Relaxed structures: NaTaN2

In NaTaN2, every N atom was replaced by P or As. Each began in the structure of NaTaN2, and the atoms and the lattice relaxed within its symmetry.

NaTaP2 (R-3m), relaxed in PBEsol (GPAW):
{"group": "R-3m", "cell": {"a": 3.44, "c": 21.83}, "sites": [["Na", "3b", 0, 0, 0.5], ["P", "6c", 0, 0, 0.2625], ["Ta", "3a", 0, 0, 0]]}

NaTaAs2 (R-3m), relaxed in PBEsol (GPAW) (doubtful: it relaxed to a cell whose proportions differ from the given one's by over 8%):
{"group": "R-3m", "cell": {"a": 3.477, "c": 23.216}, "sites": [["As", "6c", 0, 0, 0.2614], ["Na", "3b", 0, 0, 0.5], ["Ta", "3a", 0, 0, 0]]}
